Crystal record: Ga2AlN2As (P63mc)

This crystal was built from Ga2AlN2Sb (P63mc; itself made from GaN by substitution) by replacing Sb by As.

How was it computed?
r2SCAN+rVV10: meta-GGA DFT (VASP), gave the structure
rev-vdW-DF2: plane-wave DFT (VASP), relaxed for itself

Computing times, on virtual CPUs of a shared Intel Xeon server
Method | k-points | One run
r2SCAN+rVV10 (VASP) | 11×11×2 | 4 min on 8 CPUs
rev-vdW-DF2 (VASP) | 11×11×2 | 3 min on 4 CPUs
rSCAN (VASP) | 11×11×2 | 24 min on 2 CPUs
MVS (VASP) | 11×11×2 | 3.4 min on 2 CPUs
HSE06 (VASP) | 10×10×2 | 35 min on 16 CPUs
HSEsol (VASP) | 10×10×2 | 40 min on 16 CPUs
One run is the wall time to compute the 12-atom cell from scratch, at fixed geometry with those k-points, plus any analysis of its bands, orbitals and charges, which differs between methods. HSE06 (VASP) takes its exact exchange from every second k-point along each axis. HSEsol (VASP) takes its exact exchange from every second k-point along each axis.

A machine-learned potential finds that this structure, once disturbed, distorts and gains at least 63 meV per atom. The density of states is a broadened average over interpolated bands, and can be 20% or more from the value at the Fermi level itself.

Where are the atoms?
The crystal is hexagonal (P63mc). Its primitive cell in POSCAR format:
Ga2AlN2As
1.0
3.08 0 0
-1.54 2.6674 0
0 0 22.312
N Al Ga As
4 2 4 2
Direct
0.6667 0.3333 0.3158
0.3333 0.6667 0.4343
0.6667 0.3333 0.9343
0.3333 0.6667 0.8158
0.6667 0.3333 0.2315
0.3333 0.6667 0.7315
0.3333 0.6667 0.3481
0.6667 0.3333 0.4672
0.6667 0.3333 0.8481
0.3333 0.6667 0.9672
0.3333 0.6667 0.0781
0.6667 0.3333 0.5781

What does the calculation predict?
Formation energy (eV/atom): r2SCAN+rVV10 gives −0.323, rev-vdW-DF2 gives −0.264
Volume per atom (Å³): r2SCAN+rVV10 gives 15.28, rev-vdW-DF2 gives 15.36
Density of states within 0.4 eV of E_F (states/eV per atom): r2SCAN+rVV10 gives 0.15, rev-vdW-DF2 gives 0.18

It has no band gap in r2SCAN+rVV10. It has none in HSE06 or HSEsol either.